Relaxed structures: Al4PAs3

In Al4PAs3, every P atom was replaced by N or Sb. Each began in the structure of Al4PAs3, and the atoms and the lattice relaxed within its symmetry.

Al4PAs3 (Amm2), relaxed in r2SCAN+D4 (VASP):
{"group": "Amm2", "cell": {"a": 3.964, "b": 7.929, "c": 11.216}, "sites": [["Al", "2a", 0, 0, 0.0048], ["Al", "2a", 0, 0, 0.4994], ["Al", "4e", 0.5, 0.2455, 0.2479], ["As", "2b", 0.5, 0, 0.6251], ["As", "4d", 0, 0.2491, 0.875], ["P", "2b", 0.5, 0, 0.1251]]}

Al4NAs3 (Amm2), relaxed in r2SCAN (VASP):
{"group": "Amm2", "cell": {"a": 3.782, "b": 7.602, "c": 10.661}, "sites": [["Al", "2a", 0, 0, 0.027], ["Al", "2a", 0, 0, 0.4992], ["Al", "4e", 0.5, 0.2132, 0.2339], ["As", "2b", 0.5, 0, 0.631], ["As", "4d", 0, 0.2464, 0.8731], ["N", "2b", 0.5, 0, 0.1287]]}

Al4NAs3 (Amm2), relaxed in r2SCAN+D4 (VASP):
{"group": "Amm2", "cell": {"a": 3.766, "b": 7.58, "c": 10.627}, "sites": [["Al", "2a", 0, 0, 0.0272], ["Al", "2a", 0, 0, 0.4991], ["Al", "4e", 0.5, 0.2132, 0.2338], ["As", "2b", 0.5, 0, 0.6314], ["As", "4d", 0, 0.2461, 0.8731], ["N", "2b", 0.5, 0, 0.1283]]}

Al4SbAs3 (Amm2), relaxed in r2SCAN+D4 (VASP):
{"group": "Amm2", "cell": {"a": 4.089, "b": 8.187, "c": 11.576}, "sites": [["Al", "2a", 0, 0, 0.501], ["Al", "2a", 0, 0, 0.989], ["Al", "4e", 0.5, 0.2394, 0.7548], ["As", "2b", 0.5, 0, 0.6249], ["As", "4d", 0, 0.2487, 0.3749], ["Sb", "2b", 0.5, 0, 0.1257]]}
